Relaxed structures: TiGeO4

In TiGeO4, every Ti atom was replaced by Zr or Hf. Each began in the structure of TiGeO4, and the atoms and the lattice relaxed within its symmetry.

TiGeO4 (C2/m), relaxed in HSE06:
{"group": "C2/m", "cell": {"a": 10.037, "b": 3.752, "c": 7.435, "beta": 111.93}, "sites": [["Ge", "4i", 0.1259, 0, 0.4416], ["O", "4i", 0.0783, 0, 0.6629], ["O", "4i", 0.0851, 0, 0.1715], ["O", "4i", 0.1665, 0.5, 0.9628], ["O", "4i", 0.1714, 0.5, 0.4601], ["Ti", "4i", 0.1267, 0, 0.9431]]}

ZrGeO4 (C2/m), relaxed in HSE06:
{"group": "C2/m", "cell": {"a": 12.127, "b": 3.86, "c": 7.146, "beta": 111.76}, "sites": [["Ge", "4i", 0.1532, 0, 0.4515], ["O", "4i", 0.0659, 0, 0.19], ["O", "4i", 0.1029, 0, 0.6472], ["O", "4i", 0.1803, 0.5, 0.9941], ["O", "4i", 0.1865, 0.5, 0.4685], ["Zr", "4i", 0.127, 0, 0.9309]]}

HfGeO4 (C2/m), relaxed in HSE06:
{"group": "C2/m", "cell": {"a": 11.998, "b": 3.865, "c": 7.136, "beta": 111.57}, "sites": [["Ge", "4i", 0.1525, 0, 0.4516], ["Hf", "4i", 0.1274, 0, 0.932], ["O", "4i", 0.0662, 0, 0.1886], ["O", "4i", 0.102, 0, 0.6477], ["O", "4i", 0.1798, 0.5, 0.9914], ["O", "4i", 0.1857, 0.5, 0.4672]]}

HfGeO4 (C2/m), relaxed in r2SCAN:
{"group": "C2/m", "cell": {"a": 11.99, "b": 3.858, "c": 7.138, "beta": 111.55}, "sites": [["Ge", "4i", 0.1521, 0, 0.4516], ["Hf", "4i", 0.1273, 0, 0.9325], ["O", "4i", 0.066, 0, 0.1882], ["O", "4i", 0.1015, 0, 0.648], ["O", "4i", 0.1798, 0.5, 0.9941], ["O", "4i", 0.1852, 0.5, 0.4671]]}

ZrGeO4 (C2/m), held on the lattice of TiGeO4, relaxed in HSE06:
{"group": "C2/m", "cell": {"a": 10.037, "b": 3.752, "c": 7.436, "beta": 111.93}, "sites": [["Ge", "4i", 0.1325, 0, 0.4465], ["O", "4i", 0.0839, 0, 0.6526], ["O", "4i", 0.0968, 0, 0.1925], ["O", "4i", 0.1639, 0.5, 0.0001], ["O", "4i", 0.1686, 0.5, 0.4606], ["Zr", "4i", 0.1209, 0, 0.9297]]}

ZrGeO4 (C2/m), held on the lattice of TiGeO4, relaxed in PBEsol:
{"group": "C2/m", "cell": {"a": 10.058, "b": 3.773, "c": 7.469, "beta": 112.17}, "sites": [["Ge", "4i", 0.1316, 0, 0.4469], ["O", "4i", 0.0835, 0, 0.6544], ["O", "4i", 0.0967, 0, 0.1921], ["O", "4i", 0.1642, 0.5, 0.0043], ["O", "4i", 0.1683, 0.5, 0.4605], ["Zr", "4i", 0.1217, 0, 0.9327]]}

ZrGeO4 (C2/m), held on the lattice of TiGeO4, relaxed in r2SCAN:
{"group": "C2/m", "cell": {"a": 10.031, "b": 3.767, "c": 7.463, "beta": 112.1}, "sites": [["Ge", "4i", 0.1325, 0, 0.4469], ["O", "4i", 0.0846, 0, 0.653], ["O", "4i", 0.0982, 0, 0.1937], ["O", "4i", 0.163, 0.5, 0.0009], ["O", "4i", 0.1678, 0.5, 0.4601], ["Zr", "4i", 0.1207, 0, 0.9299]]}
